Ge2PtSe2S4 (Cm)

Ge2PtSe2S4 was derived from Sn2PtS6 (C2/m; itself made from SnS2 by substitution) by replacing Sn by Ge, then replacing 33.3% of the S by Se in an ordered pattern.

How was it computed?
Structure relaxed by r2SCAN+rVV10 in our DFT code. Also run on that structure: the hybrid HSE06 (our DFT code). Relaxed separately: rVV10 (our DFT code).

Computing times, on virtual CPUs of a shared AMD EPYC server
Method | k-points | One run
r2SCAN+rVV10 (our DFT code) | 10×10×4 | 2.6 min on 2 CPUs
rVV10 (our DFT code) | 10×10×4 | 3.3 min on 1 CPU
r2SCAN-L (VASP) | 10×10×4 | not given
HISS (our DFT code) | 5×5×3 | 86 s on 2 CPUs
HSE06 (our DFT code) | 5×5×3 | 80 s on 2 CPUs
One run is the wall time to compute the 9-atom cell from scratch, at fixed geometry with those k-points, plus any analysis of its bands, orbitals and charges, which differs between methods.

Spin-orbit coupling is left out of the properties listed below, though the crystal holds Pt. The formation energy's elemental references include the S8 molecule.

Where are the atoms?
Monoclinic, Cm (No. 8), with a = 13.164 Å, b = 3.522 Å, c = 8.439 Å, β = 107.1°
S 2a (0.5160, 0, 0.315), 2a (0.8142, 0, 0.358), 2a (0.8551, 0, 0.980), 2a (0.4841, 0, 0.678)
Se 2a (0.1345, 0, 0.031), 2a (0.1956, 0, 0.638)
Ge 2a (0.3307, 0, 0.169), 2a (0.6696, 0, 0.836)
Pt 2a (0.0001, 0, 0.496)

Pt has 5 S at 2.38 and 1 Se at 2.50 Å.

What does the calculation predict?
Property | r2SCAN+rVV10 | HSE06 | rVV10
Band gap (eV) | 0.76 | 1.19 | 0.43
Formation energy (eV/atom) | −0.403 | n/a | −0.327
Volume per atom (Å³) | 20.77 | n/a | 21.27
Harmonic-mean electron mass (m_e) | 0.462 | n/a | n/a
Harmonic-mean hole mass (m_e) | 0.54 | n/a | n/a

In r2SCAN+rVV10 the valence edge is mainly Se p.

What is known of its stability?
At 0 K, r2SCAN+rVV10 finds no imaginary vibration at the zone centre. Its r2SCAN+rVV10 energy of mixing from Ge2PtS6 and Ge2PtSe6 in the C2/m structure is +13 meV/atom.